MnFe2Al3 (P4/mmm)

The starting structure is a calculated one from the Alexandria database (agm005726310).

We optimised the atoms and lattice with plane-wave PBEsol, keeping the symmetry. We then ran the hybrid HSE06 on the result. For comparison we relaxed it with the machine-learned potential PET-OMat-S.

Computing times, on virtual CPUs of a shared AMD EPYC server
Method | k-points | One run
PBEsol | 12×12×4 | 32 s on 1 CPU
r2SCAN | 12×12×4 | 34 s on 1 CPU
HSE06 | 11×11×4 | 70 s on 6 CPUs
PET-OMat-S | n/a | under 1 s on 1 CPU
PBEsol+DMFT (w2dynamics) | 12×12×4 | not given
One run is the wall time to compute the 6-atom cell from scratch, at fixed geometry with those k-points, plus any analysis of its bands, orbitals and charges, which differs between methods. DMFT's k-points and times are for primitive cells, which can have fewer atoms, and one run covers its bands and all the iterations of its loop.

The formation energy's elemental references include antiferromagnetic fcc Mn. HSE06 tends to make a metal's bands too wide and its moments too large, so a GGA is often nearer to measurement. Bulk MnFe2Al3 was computed with parallel spins. At its relaxed geometry under PBEsol, the lower of two antiparallel starts ends within 15 meV per magnetic atom, so the true order is left open.

The crystal is tetragonal (P4/mmm). Its primitive cell in JSON:
{"lattice_angstrom": [[2.8473, 0.0, 0.0], [0.0, 2.8473, 0.0], [0.0, 0.0, 8.7683]], "species": ["Al", "Al", "Al", "Mn", "Fe", "Fe"], "fractional": [[0.5, 0.5, 0.5], [0.5, 0.5, 0.181], [0.5, 0.5, 0.819], [0.0, 0.0, 0.0], [0.0, 0.0, 0.3376], [0.0, 0.0, 0.6624]]}

Formation energy (eV/atom): PBEsol gives −0.315, PET-OMat-S gives −0.318
Spin moment per atom (μB): PBEsol gives 0.53, HSE06 gives 0.48
Volume per atom (Å³): PBEsol gives 11.85, PET-OMat-S gives 12.19
Bulk modulus (GPa): PBEsol gives 175, PET-OMat-S gives 155

It has no band gap in PBEsol, and the states at the Fermi level are mainly Fe d and Mn d. It has none in HSE06 either. r2SCAN in a DFT program disagrees on the spin moment per atom, giving 1.25 μB. Dynamical mean-field theory (PBEsol+DMFT in w2dynamics; U = 6.6 eV and J = 0.82 eV on Fe d; U = 6 eV and J = 0.76 eV on Mn d) describes the paramagnet at 600 K. Such results depend on U and J. The paramagnet is a bad metal, in which d electrons of Mn scatter too strongly to form quasiparticles, so it has no mass enhancement. It has unscreened d moments of up to 2.1 μB.

At 0 K, PBEsol finds no imaginary vibration at the zone centre, though r2SCAN in a DFT program finds it unstable against strain.